MgPtPdAl (F-43m)

The starting structure is a calculated one from the Open Quantum Materials Database.

How was it computed?
The geometry is from r2SCAN (our DFT code, 500 eV cutoff) under symmetry constraints. Single-point runs followed with the hybrid HSE06 (our DFT code). Values from PBEsol (our DFT code) and the machine-learned potential MACE-MPA-0 follow a separate relaxation.

Computing times, on virtual CPUs of a shared AMD EPYC server
Method | k-points | One run
r2SCAN (our DFT code) | 10×10×10 | 25 s on 1 CPU
r2SCAN (VASP) | 10×10×10 | not given
PBEsol (our DFT code) | 10×10×10 | 17 s on 1 CPU
r2SCAN+SOC (our DFT code) | 10×10×10 | 37 s on 1 CPU
mBEEF (VASP) | 10×10×10 | not given
HSE06 (our DFT code) | 10×10×10 | 57 s on 6 CPUs
HISS (our DFT code) | 10×10×10 | 33 s on 6 CPUs
MACE-MPA-0 | n/a | under 1 s on 1 CPU
One run is the wall time to compute the 4-atom cell from scratch, at fixed geometry with those k-points, plus any analysis of its bands, orbitals and charges, which differs between methods.

The Fermi velocity is from interpolated bands, which at times puts it 10 to 20% too low. HSE06 tends to make a metal's bands too wide and its moments too large, so a GGA is often nearer to measurement. The density of states is a broadened average over interpolated bands, and can be 20% or more from the value at the Fermi level itself.

Where are the atoms?
The crystal is cubic (F-43m). Its primitive cell in fractional coordinates:
a, b, c = 4.373, 4.373, 4.373 Å; α, β, γ = 60°, 60°, 60°
Mg 0 0 0
Al 0.5 0.5 0.5
Pd 0.75 0.75 0.75
Pt 0.25 0.25 0.25

What does the calculation predict?
Formation energy (eV/atom): r2SCAN gives −0.934, PBEsol gives −0.886, MACE-MPA-0 gives −0.904
Volume per atom (Å³): r2SCAN gives 14.79, PBEsol gives 14.66, MACE-MPA-0 gives 15.12
Bulk modulus (GPa): PBEsol gives 154, MACE-MPA-0 gives 137
Density of states at E_F (states/eV per atom): r2SCAN gives 0.36, HSE06 gives 0.31, PBEsol gives 0.38
Shear modulus (GPa): PBEsol gives 35, MACE-MPA-0 gives 35
Highest phonon at Γ (cm⁻¹): PBEsol gives 317, MACE-MPA-0 gives 288
Mean Fermi velocity (10⁵ m/s): r2SCAN gives 9.2, HSE06 gives 10.7, PBEsol gives 8.7

It has no band gap in r2SCAN. It has none in HSE06 or HISS either. The force field EAM disagrees on the volume per atom, giving 17.01 Å³.

What is known of its stability?
At 0 K, PBEsol finds no imaginary vibration at the zone centre.